Relaxed structures: HfTe2

In HfTe2, one Hf atom in 9 was replaced by Ti or Bi. All runs used one cell of 27 atoms, in which the atoms and the lattice relaxed.

Ti substituting for Hf in HfTe2 (P-3m1), 1 in 9, relaxed in PBE+D3(BJ) (VASP):
{"group": "R-3m", "cell": {"a": 11.589, "c": 19.633}, "sites": [["Hf", "6c", 0, 0, 0.3334], ["Hf", "18f", 0, 0.332, 0], ["Te", "18h", 0.1082, 0.2165, 0.9101], ["Te", "18h", 0.1107, 0.5554, 0.2417], ["Te", "18h", 0.111, 0.5555, 0.9086], ["Ti", "3a", 0, 0, 0]]}

Bi substituting for Hf in HfTe2 (P-3m1), 1 in 9, relaxed in PBE+D3(BJ) (VASP):
{"group": "R-3m", "cell": {"a": 11.892, "c": 19.522}, "sites": [["Bi", "3a", 0, 0, 0], ["Hf", "6c", 0, 0, 0.3336], ["Hf", "18f", 0, 0.3354, 0], ["Te", "18h", 0.0945, 0.5473, 0.5744], ["Te", "18h", 0.1102, 0.2204, 0.2432], ["Te", "18h", 0.1111, 0.5555, 0.243]]}
